Relaxed structures: LuCu5

One point defect at a time was put into LuCu5: Cu vacancy (16-fold site); Lu vacancy; Cu-on-Lu antisite. The perfect cell has 24 atoms. Its lattice was held, and the atoms relaxed.

A neutral Cu vacancy (16-fold site) in LuCu5 (F-43m), 24-atom cell, relaxed in PBE:
{"group": "P-43m", "cell": {"a": 6.996}, "sites": [["Cu", "3c", 0, 0.5, 0.5], ["Cu", "4e", 0.3745, 0.3745, 0.3745], ["Cu", "12i", 0.1278, 0.1278, 0.3775], ["Lu", "4e", 0.2502, 0.2502, 0.7498]]}

A neutral Lu vacancy in LuCu5 (F-43m), 24-atom cell, relaxed in PBE:
{"group": "P-43m", "cell": {"a": 6.996}, "sites": [["Cu", "4e", 0.125, 0.125, 0.125], ["Cu", "4e", 0.2525, 0.2525, 0.7475], ["Cu", "12i", 0.1282, 0.3779, 0.3779], ["Lu", "3d", 0, 0, 0.5]]}

A neutral Cu-on-Lu antisite in LuCu5 (F-43m), 24-atom cell, relaxed in PBE:
{"group": "P-43m", "cell": {"a": 6.996}, "sites": [["Cu", "1b", 0.5, 0.5, 0.5], ["Cu", "4e", 0.125, 0.125, 0.125], ["Cu", "4e", 0.2601, 0.2601, 0.7399], ["Cu", "12i", 0.1316, 0.3793, 0.3793], ["Lu", "3d", 0, 0, 0.5]]}

A neutral Cu-on-Lu antisite in LuCu5 (F-43m), 24-atom cell, relaxed in r2SCAN:
{"group": "P-43m", "cell": {"a": 6.905}, "sites": [["Cu", "1b", 0.5, 0.5, 0.5], ["Cu", "4e", 0.1249, 0.1249, 0.1249], ["Cu", "4e", 0.2596, 0.2596, 0.7404], ["Cu", "12i", 0.1321, 0.3797, 0.3797], ["Lu", "3d", 0, 0, 0.5]]}
